Computed properties of AlFBrI (R3m)

This crystal was built from YHBrI (R3m) by replacing Y by Sc, then replacing H by F, then replacing Sc by Al.

The geometry is from HSE06+D3 (VASP, 520 eV cutoff) under symmetry constraints. Single-point runs followed with RPA@r2SCAN (VASP). Values from r2SCAN+D3(BJ) (our DFT code) follow a separate relaxation.

Computing times, on virtual CPUs of a shared AMD EPYC server
Method | k-points | One run
HSE06+D3 (VASP) | 4×4×4 | not given
r2SCAN+D3(BJ) (our DFT code) | 9×9×9 | 54 s on 1 CPU
r2SCAN+rVV10 (VASP) | 9×9×9 | not given
DD-PBE0 (VASP) | 5×5×5 | not given
RPA@r2SCAN (VASP) | n/a | not given
One run is the wall time to compute the 4-atom cell from scratch, at fixed geometry with those k-points, plus any analysis of its bands, orbitals and charges, which differs between methods. One run of DD-PBE0 (VASP) leaves out the run for its permittivity. Semilocal runs correct the energies, forces and stresses of HSE06+D3 (VASP) for a coarse k-mesh, and a single run's time leaves them out. The RPA's time for a cell covers about twenty starts of its program, on the primitive cell and several k-meshes, which count as one run.

A machine-learned potential finds that this structure, once disturbed, distorts and gains at least 462 meV per atom. Spin-orbit coupling is left out of the properties listed below, though the crystal holds I. The formation energy's elemental references include the Br2 molecule and the I2 molecule. The RPA's numerical error is about 5 meV per atom in a crystal with a clear gap and 15 in one without, or at times three times that, so it doesn't resolve smaller differences. HSE06+D3 (VASP): In tests on layered crystals, this functional mostly had a layer's own lattice within 1%, but put the layers 2 to 3% too far apart. The HSE06+D3 k-mesh is coarse, which can put its gap about 0.05 eV off.

The crystal is trigonal (R3m). Its primitive cell in extended XYZ format, in Å:
4
Lattice="1.8557 -3.2142 0 3.7115 0 0 -1.8557 1.0714 7.3517" pbc="T T T"
F 3.711 -2.143 0.008
Br 1.856 -1.071 1.742
Al 3.711 -2.143 7.33
I 0 0 5.344

Property | HSE06+D3 | r2SCAN+D3(BJ) | RPA@r2SCAN
Band gap (eV) | 1.81 | 1.41 | n/a
Formation energy (eV/atom) | n/a | −1.407 | −1.389
Volume per atom (Å³) | 21.93 | 21.62 | n/a
Harmonic-mean electron mass (m_e) | n/a | 0.897 | n/a

In HSE06+D3 the valence edge is mainly I p. rVV10 in our DFT code disagrees on the band gap, giving 0.73 eV. BEEF-vdW in the program VASP disagrees on the volume per atom, giving 23.68 Å³.

At 0 K, HSE06+D3 finds it unstable, with imaginary vibration at the zone centre (down to 186i cm⁻¹).